Relaxed structures: Sn2Si3C5

One point defect at a time was put into Sn2Si3C5: Sn vacancy (site 1 of 2); Si-on-Sn antisite (site 1 of 2). The perfect cell has 30 atoms. Its lattice was held, and the atoms relaxed.

A neutral Sn vacancy (site 1 of 2) in Sn2Si3C5 (Cm), 30-atom cell, spin-polarized, relaxed in PBE (VASP):
29
Lattice="-4.9235 -5.4362 0 4.9235 -5.4362 0 0 3.9512 7.068" pbc="T T T"
Sn -0.109 -5.887 1.026
Sn 3.391 -5.887 1.026
C -0.006 -8.026 1.191
C 1.641 -2.711 1.242
C -1.635 -2.59 1.191
Sn -3.282 -3.106 2.429
Sn -0.003 -2.977 2.519
Sn 3.286 -2.977 2.519
C -0.015 -5.1 3.08
C 3.297 -5.1 3.08
C -3.282 -5.076 3.261
Si 1.641 -5.483 3.997
Si -1.627 -5.483 4.062
Si -0.014 -0.047 4.062
C -3.282 -1.947 4.329
C -0.017 -1.915 4.441
C 3.299 -1.915 4.441
Si -4.864 -2.459 5.297
Si -1.701 -2.459 5.297
Si 1.641 -2.437 5.321
C 1.641 -4.356 5.607
C -1.641 -4.375 5.651
C 0 1.061 5.651
Si 0.038 -4.89 6.584
Si -1.679 0.547 6.584
Si 1.641 0.548 6.6
C 0.063 -6.755 6.769
C -1.704 -1.318 6.768
C 1.641 -1.347 6.881

A neutral Si-on-Sn antisite (site 1 of 2) in Sn2Si3C5 (Cm), 30-atom cell, relaxed in PBE (VASP):
30
Lattice="-4.9235 -5.4362 0 4.9235 -5.4362 0 0 3.9512 7.068" pbc="T T T"
Si -3.282 -5.911 0.986
Sn -0.037 -5.896 1.024
Sn 3.319 -5.896 1.024
C -0.008 -8.037 1.204
C -1.633 -2.6 1.204
C 1.641 -2.376 1.167
Sn -3.282 -3.061 2.483
Sn 0.023 -2.964 2.51
Sn 3.259 -2.964 2.51
C -3.282 -5.213 2.875
C 0.014 -5.087 3.064
C 3.268 -5.087 3.064
Si -1.647 -5.481 3.982
Si 1.641 -5.478 4.019
Si 0.005 -0.045 3.982
C -3.282 -1.941 4.396
C -0.017 -1.904 4.445
C 3.3 -1.904 4.445
Si -4.895 -2.457 5.348
Si -1.67 -2.457 5.348
Si 1.641 -2.421 5.337
C -1.646 -4.406 5.617
C 1.641 -4.378 5.638
C 0.005 1.03 5.617
Si 0.026 -4.94 6.61
Si -1.667 0.496 6.61
Si 1.641 0.571 6.603
C 1.641 -1.312 6.888
C -4.768 -1.405 6.962
C -1.797 -1.405 6.962
